Crystal record: KNdV3O8 (R-3)

The starting structure is that of CsYTe3O8 (R-3), with Y replaced by Nd, Te replaced by V, and Cs replaced by K.

VASP relaxed the atoms and the lattice in PBE+U, with PBE PAW potentials (O, K_sv, V_pv, Nd_3), a 520 eV cutoff, Gaussian smearing of 0.05 eV, U = 3.25 eV on V d and 4×4×4 k-points along the computed cell's own vectors. r2SCAN was run once at that geometry, with no U, from the same starting spins. The spins are collinear and spin–orbit coupling is left out, so no moment has an orbital part. An atom's moment is the part within a sphere round it, so the atoms' moments needn't add up to the cell's. In a test, such moments on V to Ni lay typically 0.2 to 0.4 μB from measured ordered moments. In a test, a search of spin orders like the one below ended with antiparallel spins for three in four known antiferromagnets, and with parallel ones for seven in eight ferromagnets.

Computing times, on virtual CPUs of a shared server
Method | k-points | Work | Runs | Total CPU time
PBE+U (VASP) | 4×4×4 | 1 cell of 26 atoms, relaxed | 13 | 11 h
r2SCAN (VASP) | 4×4×4 | 1 cell of 26 atoms, fixed geometry | 1 | 74 min
A total includes any relaxation, mostly from another method's geometry, and further runs for band edges, spin states, other properties or references, whose cells and meshes can differ.

The atoms moved far, or the cell changed much in shape, as it relaxed. So its bonds may not be those of the starting structure. The 4f electrons of Nd are frozen in the core, as in Nd³⁺, so no computed moment includes theirs. By Hund's rules the free ion has 3.27 μB, from spin and orbit together, and a crystal's field can lower that. The PBE+U formation energy is against the pure elements, each relaxed by the same method but with no U on V. It includes the fitted corrections of Wang et al. (2021) that the Materials Project uses: −0.687 eV for each O and −1.700 eV for each V. In a test on known compounds, such values lay typically 0.05 eV per atom from measured enthalpies, and over 0.18 in one case of ten. It doesn't show whether the crystal is stable against other compounds.

The crystal is trigonal, R-3 (No. 148, hexagonal axes), with a = 6.497 Å, c = 30.624 Å. These and the sites are of the conventional cell, and the computed one has 26 atoms.

Element | Site | Position | Spin moment in PBE+U, without the 4f electrons of Nd (μB) | Spin moment in r2SCAN, without the 4f electrons of Nd (μB)
O | 18f | 0.4561, 0.0097, 0.1242 | −0.05 | −0.05
O | 18f | 0.2838, 0.1866, 0.0563 | −0.03 | −0.02
O | 6c | 0, 0, 0.2934 | −0.07 | −0.08
O | 6c | 0, 0, 0.3891 | −0.03 | −0.02
K | 6c | 0, 0, 0.1337 | 0.00 | 0.00
V | 18f | 0.4917, 0.0256, 0.0680 | 1.06 | 1.03
Nd | 3b | 0, 0, 1/2 | 0.00 | 0.00
Nd | 3a | 0, 0, 0 | 0.03 | 0.04

Property | Method and value
Net spin moment of the 26-atom cell, without the 4f electrons of Nd | PBE+U gives 6.00 μB, r2SCAN gives 6.00 μB
Formation energy | PBE+U gives −2.519 eV/atom
Volume | PBE+U gives 14.35 Å³ per atom

In PBE+U the state given has parallel spins, and a gap at the computed k-points. Its spins started with sizes of 3 μB on V. The crystal was first relaxed from a start with parallel spins, and two other patterns of signs were then tried at that geometry. The first state is the one given. The nearest other had antiparallel spins that cancel, and lay within 1 meV per atom of V of it, above or below. So small a difference leaves the true order open. The relaxation kept the symmetry of the atoms and their starting spins. Any distortions of under 0.02 Å were then averaged out.